Relaxed structures: La2Au4Zn2GaSn

In La2Au4Zn2GaSn, every Au atom was replaced by Cu or Cd. Each began in the structure of La2Au4Zn2GaSn, and the atoms and the lattice relaxed within its symmetry.

La2Au4Zn2GaSn (C222), relaxed in r2SCAN (our DFT code):
{"group": "C222", "cell": {"a": 6.266, "b": 11.223, "c": 6.199}, "sites": [["Au", "8l", 0.2378, 0.1289, 0.2614], ["Ga", "2d", 0, 0, 0.5], ["La", "4k", 0.25, 0.25, 0.7492], ["Sn", "2b", 0, 0.5, 0], ["Zn", "2a", 0, 0, 0], ["Zn", "2c", 0, 0.5, 0.5]]}

La2Au4Zn2GaSn (C222), relaxed in PBEsol (our DFT code):
{"group": "C222", "cell": {"a": 6.186, "b": 11.24, "c": 6.114}, "sites": [["Au", "8l", 0.2381, 0.1308, 0.2612], ["Ga", "2d", 0, 0, 0.5], ["La", "4k", 0.25, 0.25, 0.7501], ["Sn", "2b", 0, 0.5, 0], ["Zn", "2a", 0, 0, 0], ["Zn", "2c", 0, 0.5, 0.5]]}

La2Au4Zn2GaSn (C222), relaxed in MS1 (VASP):
{"group": "C222", "cell": {"a": 6.211, "b": 11.129, "c": 6.182}, "sites": [["Au", "8l", 0.2393, 0.1295, 0.2604], ["Ga", "2d", 0, 0, 0.5], ["La", "4k", 0.25, 0.25, 0.7483], ["Sn", "2b", 0, 0.5, 0], ["Zn", "2a", 0, 0, 0], ["Zn", "2c", 0, 0.5, 0.5]]}

La2Au4Zn2GaSn (C222), relaxed in HSE06 (our DFT code):
{"group": "C222", "cell": {"a": 6.303, "b": 11.199, "c": 6.23}, "sites": [["Au", "8l", 0.2388, 0.1289, 0.2608], ["Ga", "2d", 0, 0, 0.5], ["La", "4k", 0.25, 0.25, 0.7501], ["Sn", "2b", 0, 0.5, 0], ["Zn", "2a", 0, 0, 0], ["Zn", "2c", 0, 0.5, 0.5]]}

La2Au4Zn2GaSn (C222), relaxed in HSE03 (our DFT code):
{"group": "C222", "cell": {"a": 6.278, "b": 11.324, "c": 6.202}, "sites": [["Au", "8l", 0.2386, 0.13, 0.2608], ["Ga", "2d", 0, 0, 0.5], ["La", "4k", 0.25, 0.25, 0.7501], ["Sn", "2b", 0, 0.5, 0], ["Zn", "2a", 0, 0, 0], ["Zn", "2c", 0, 0.5, 0.5]]}

La2Cu4Zn2GaSn (C222), relaxed in PBEsol (our DFT code):
{"group": "C222", "cell": {"a": 6.025, "b": 10.377, "c": 5.912}, "sites": [["Cu", "8l", 0.2406, 0.3661, 0.2402], ["Ga", "2b", 0, 0.5, 0], ["La", "4k", 0.25, 0.25, 0.751], ["Sn", "2d", 0, 0, 0.5], ["Zn", "2a", 0, 0, 0], ["Zn", "2c", 0, 0.5, 0.5]]}

La2Cd4Zn2GaSn (C222), unstable to distortion according to a learned potential, relaxed in PBEsol (our DFT code) (doubtful: two programs disagree under PBEsol):
{"group": "C222", "cell": {"a": 6.352, "b": 11.33, "c": 6.38}, "sites": [["Cd", "8l", 0.2378, 0.1325, 0.2615], ["Ga", "2d", 0, 0, 0.5], ["La", "4k", 0.25, 0.25, 0.7538], ["Sn", "2b", 0, 0.5, 0], ["Zn", "2a", 0, 0, 0], ["Zn", "2c", 0, 0.5, 0.5]]}

La2Cd4Zn2GaSn (C222), unstable to distortion according to a learned potential, relaxed in MS1 (VASP):
{"group": "C222", "cell": {"a": 6.407, "b": 11.372, "c": 6.434}, "sites": [["Cd", "8l", 0.2381, 0.3683, 0.2389], ["Ga", "2b", 0, 0.5, 0], ["La", "4k", 0.25, 0.25, 0.7468], ["Sn", "2d", 0, 0, 0.5], ["Zn", "2a", 0, 0, 0], ["Zn", "2c", 0, 0.5, 0.5]]}

La2Cd4Zn2GaSn (C222), unstable to distortion according to a learned potential, relaxed in HSE06 (our DFT code):
{"group": "C222", "cell": {"a": 6.444, "b": 11.517, "c": 6.47}, "sites": [["Cd", "8l", 0.2382, 0.3673, 0.239], ["Ga", "2b", 0, 0.5, 0], ["La", "4k", 0.25, 0.25, 0.7461], ["Sn", "2d", 0, 0, 0.5], ["Zn", "2a", 0, 0, 0], ["Zn", "2c", 0, 0.5, 0.5]]}

La2Cd4Zn2GaSn (C222), unstable to distortion according to a learned potential, relaxed in HSE03 (our DFT code):
{"group": "C222", "cell": {"a": 6.452, "b": 11.531, "c": 6.478}, "sites": [["Cd", "8l", 0.2382, 0.1327, 0.2611], ["Ga", "2d", 0, 0, 0.5], ["La", "4k", 0.25, 0.25, 0.7539], ["Sn", "2b", 0, 0.5, 0], ["Zn", "2a", 0, 0, 0], ["Zn", "2c", 0, 0.5, 0.5]]}

La2Cd4Zn2GaSn (C222), held on the lattice of La2Au4Zn2GaSn, relaxed in r2SCAN (our DFT code):
{"group": "C222", "cell": {"a": 6.266, "b": 11.23, "c": 6.196}, "sites": [["Cd", "8l", 0.2377, 0.133, 0.2619], ["Ga", "2d", 0, 0, 0.5], ["La", "4k", 0.25, 0.25, 0.7548], ["Sn", "2b", 0, 0.5, 0], ["Zn", "2a", 0, 0, 0], ["Zn", "2c", 0, 0.5, 0.5]]}

La2Cd4Zn2GaSn (C222), held on the lattice of La2Au4Zn2GaSn, relaxed in PBEsol (our DFT code):
{"group": "C222", "cell": {"a": 6.185, "b": 11.243, "c": 6.112}, "sites": [["Cd", "8l", 0.2378, 0.1342, 0.2619], ["Ga", "2d", 0, 0, 0.5], ["La", "4k", 0.25, 0.25, 0.7553], ["Sn", "2b", 0, 0.5, 0], ["Zn", "2a", 0, 0, 0], ["Zn", "2c", 0, 0.5, 0.5]]}
